Relaxed structures: Nb2MoAlC2

One point defect at a time was put into Nb2MoAlC2: Al vacancy (next to 6 Al and 6 Nb); Al vacancy (next to 6 Al, 3 Mo and 3 Nb); Mo-on-Al antisite (next to 6 Al, 3 Mo and 3 Nb). The perfect cell has 48 atoms. Its lattice was held, and the atoms relaxed.

A neutral Al vacancy (next to 6 Al and 6 Nb) in Nb2MoAlC2 (P3m1), 48-atom cell, relaxed in r2SCAN:
{"group": "P3m1", "cell": {"a": 6.179, "c": 19.015}, "sites": [["Al", "1a", 0, 0, 0.7437], ["Al", "3d", 0.0024, 0.5012, 0.2524], ["Al", "3d", 0.5008, 0.0015, 0.7443], ["C", "1b", "1/3", "2/3", 0.072], ["C", "1b", "1/3", "2/3", 0.4271], ["C", "1c", "2/3", "1/3", 0.5684], ["C", "1c", "2/3", "1/3", 0.9296], ["C", "3d", 0.1656, 0.3312, 0.5708], ["C", "3d", 0.1669, 0.3339, 0.9295], ["C", "3d", 0.334, 0.167, 0.0698], ["C", "3d", 0.3348, 0.1674, 0.4351], ["Mo", "1a", 0, 0, 0.4956], ["Mo", "1b", "1/3", "2/3", 0.6311], ["Mo", "3d", 0.0199, 0.51, 0.5014], ["Mo", "3d", 0.3318, 0.1659, 0.6308], ["Nb", "1a", 0, 0, 0.9999], ["Nb", "1b", "1/3", "2/3", 0.8633], ["Nb", "1c", "2/3", "1/3", 0.1345], ["Nb", "1c", "2/3", "1/3", 0.3729], ["Nb", "3d", 0.1653, 0.3305, 0.3706], ["Nb", "3d", 0.1656, 0.3313, 0.1347], ["Nb", "3d", 0.3333, 0.1667, 0.8634], ["Nb", "3d", 0.5, 0.0001, 0.0004]]}

A neutral Al vacancy (next to 6 Al and 6 Nb) in Nb2MoAlC2 (P3m1), 48-atom cell, relaxed in PBEsol:
{"group": "P3m1", "cell": {"a": 6.145, "c": 18.893}, "sites": [["Al", "1b", "1/3", "2/3", 0.7441], ["Al", "3d", 0.3327, 0.1663, 0.7445], ["Al", "3d", 0.3352, 0.1676, 0.2523], ["C", "1a", 0, 0, 0.5683], ["C", "1a", 0, 0, 0.9295], ["C", "1c", "2/3", "1/3", 0.0719], ["C", "1c", "2/3", "1/3", 0.4288], ["C", "3d", 0.0012, 0.5006, 0.5703], ["C", "3d", 0.166, 0.3321, 0.4346], ["C", "3d", 0.1664, 0.3328, 0.07], ["C", "3d", 0.5002, 0.0004, 0.9295], ["Mo", "1b", "1/3", "2/3", 0.4979], ["Mo", "1c", "2/3", "1/3", 0.6304], ["Mo", "3d", 0.1673, 0.3346, 0.6305], ["Mo", "3d", 0.3459, 0.173, 0.5005], ["Nb", "1a", 0, 0, 0.1342], ["Nb", "1a", 0, 0, 0.3724], ["Nb", "1b", "1/3", "2/3", 0], ["Nb", "1c", "2/3", "1/3", 0.8639], ["Nb", "3d", 0.0014, 0.5007, 0.1344], ["Nb", "3d", 0.0018, 0.5009, 0.3711], ["Nb", "3d", 0.1666, 0.3333, 0.8639], ["Nb", "3d", 0.3333, 0.1666, 0.0003]]}

A neutral Al vacancy (next to 6 Al, 3 Mo and 3 Nb) in Nb2MoAlC2 (P3m1), 48-atom cell, relaxed in r2SCAN:
{"group": "P3m1", "cell": {"a": 6.179, "c": 19.015}, "sites": [["Al", "1a", 0, 0, 0.2524], ["Al", "3d", 0.0011, 0.5005, 0.7442], ["Al", "3d", 0.0012, 0.5006, 0.2522], ["C", "1b", "1/3", "2/3", 0.0673], ["C", "1b", "1/3", "2/3", 0.4379], ["C", "1c", "2/3", "1/3", 0.5744], ["C", "1c", "2/3", "1/3", 0.9251], ["C", "3d", 0.1666, 0.3333, 0.9274], ["C", "3d", 0.1673, 0.3345, 0.5729], ["C", "3d", 0.3314, 0.1657, 0.4367], ["C", "3d", 0.3339, 0.167, 0.0674], ["Mo", "1a", 0, 0, 0.5119], ["Mo", "1b", "1/3", "2/3", 0.6294], ["Mo", "3d", 0.3399, 0.17, 0.6306], ["Mo", "3d", 0.506, 0.0119, 0.5018], ["Nb", "1a", 0, 0, 0.9974], ["Nb", "1b", "1/3", "2/3", 0.8627], ["Nb", "1c", "2/3", "1/3", 0.1335], ["Nb", "1c", "2/3", "1/3", 0.3707], ["Nb", "3d", 0.1661, 0.3322, 0.3723], ["Nb", "3d", 0.1667, 0.3335, 0.1333], ["Nb", "3d", 0.3312, 0.1656, 0.862], ["Nb", "3d", 0.5, 0, 0.997]]}

A neutral Al vacancy (next to 6 Al, 3 Mo and 3 Nb) in Nb2MoAlC2 (P3m1), 48-atom cell, relaxed in PBEsol:
{"group": "P3m1", "cell": {"a": 6.145, "c": 18.893}, "sites": [["Al", "1a", 0, 0, 0.2523], ["Al", "3d", 0.0004, 0.5002, 0.2521], ["Al", "3d", 0.0006, 0.5003, 0.7445], ["C", "1b", "1/3", "2/3", 0.0674], ["C", "1b", "1/3", "2/3", 0.4379], ["C", "1c", "2/3", "1/3", 0.5734], ["C", "1c", "2/3", "1/3", 0.9252], ["C", "3d", 0.1666, 0.3333, 0.9273], ["C", "3d", 0.1668, 0.3336, 0.573], ["C", "3d", 0.3323, 0.1661, 0.4368], ["C", "3d", 0.3338, 0.1669, 0.0675], ["Mo", "1a", 0, 0, 0.5077], ["Mo", "1b", "1/3", "2/3", 0.6302], ["Mo", "3d", 0.3397, 0.1699, 0.6301], ["Mo", "3d", 0.5026, 0.0053, 0.503], ["Nb", "1a", 0, 0, 0.9974], ["Nb", "1b", "1/3", "2/3", 0.8631], ["Nb", "1c", "2/3", "1/3", 0.133], ["Nb", "1c", "2/3", "1/3", 0.3718], ["Nb", "3d", 0.1664, 0.3328, 0.3723], ["Nb", "3d", 0.1667, 0.3335, 0.1329], ["Nb", "3d", 0.3318, 0.1659, 0.8624], ["Nb", "3d", 0.5, 0.0001, 0.9971]]}

A neutral Mo-on-Al antisite (next to 6 Al, 3 Mo and 3 Nb) in Nb2MoAlC2 (P3m1), 48-atom cell, relaxed in r2SCAN:
{"group": "P3m1", "cell": {"a": 6.179, "c": 19.015}, "sites": [["Al", "1a", 0, 0, 0.2525], ["Al", "3d", 0.0012, 0.5006, 0.7437], ["Al", "3d", 0.0023, 0.5011, 0.2521], ["C", "1b", "1/3", "2/3", 0.0689], ["C", "1b", "1/3", "2/3", 0.4367], ["C", "1c", "2/3", "1/3", 0.574], ["C", "1c", "2/3", "1/3", 0.9295], ["C", "3d", 0.1672, 0.3344, 0.9289], ["C", "3d", 0.1688, 0.3376, 0.5699], ["C", "3d", 0.3288, 0.1644, 0.4348], ["C", "3d", "1/3", "1/6", 0.0687], ["Mo", "1a", 0, 0, 0.511], ["Mo", "1a", 0, 0, 0.7497], ["Mo", "1b", "1/3", "2/3", 0.6255], ["Mo", "3d", 0.3273, 0.1637, 0.6304], ["Mo", "3d", 0.511, 0.022, 0.4994], ["Nb", "1a", 0, 0, 0.9975], ["Nb", "1b", "1/3", "2/3", 0.8645], ["Nb", "1c", "2/3", "1/3", 0.1341], ["Nb", "1c", "2/3", "1/3", 0.3685], ["Nb", "3d", 0.0003, 0.5001, 0.9997], ["Nb", "3d", 0.1662, 0.3324, 0.3715], ["Nb", "3d", 0.1666, 0.3332, 0.1337], ["Nb", "3d", 0.3322, 0.1661, 0.8628]]}

A neutral Mo-on-Al antisite (next to 6 Al, 3 Mo and 3 Nb) in Nb2MoAlC2 (P3m1), 48-atom cell, relaxed in PBEsol:
{"group": "P3m1", "cell": {"a": 6.145, "c": 18.893}, "sites": [["Al", "1a", 0, 0, 0.2522], ["Al", "3d", 0.5003, 0.0006, 0.2523], ["Al", "3d", 0.5009, 0.0019, 0.7441], ["C", "1b", "1/3", "2/3", 0.0689], ["C", "1b", "1/3", "2/3", 0.4349], ["C", "1c", "2/3", "1/3", 0.5716], ["C", "1c", "2/3", "1/3", 0.929], ["C", "3d", 0.1675, 0.335, 0.9287], ["C", "3d", 0.1684, 0.3369, 0.5708], ["C", "3d", 0.3319, 0.166, 0.4356], ["C", "3d", 0.3329, 0.1665, 0.0687], ["Mo", "1a", 0, 0, 0.5042], ["Mo", "1a", 0, 0, 0.7487], ["Mo", "1b", "1/3", "2/3", 0.6285], ["Mo", "3d", 0.0001, 0.5, 0.5015], ["Mo", "3d", 0.3267, 0.1633, 0.629], ["Nb", "1a", 0, 0, 0.9975], ["Nb", "1b", "1/3", "2/3", 0.8646], ["Nb", "1c", "2/3", "1/3", 0.1335], ["Nb", "1c", "2/3", "1/3", 0.3715], ["Nb", "3d", 0.0005, 0.5003, 0.9995], ["Nb", "3d", 0.1665, 0.3329, 0.3713], ["Nb", "3d", 0.1667, 0.3333, 0.1335], ["Nb", "3d", 0.3318, 0.1659, 0.8632]]}
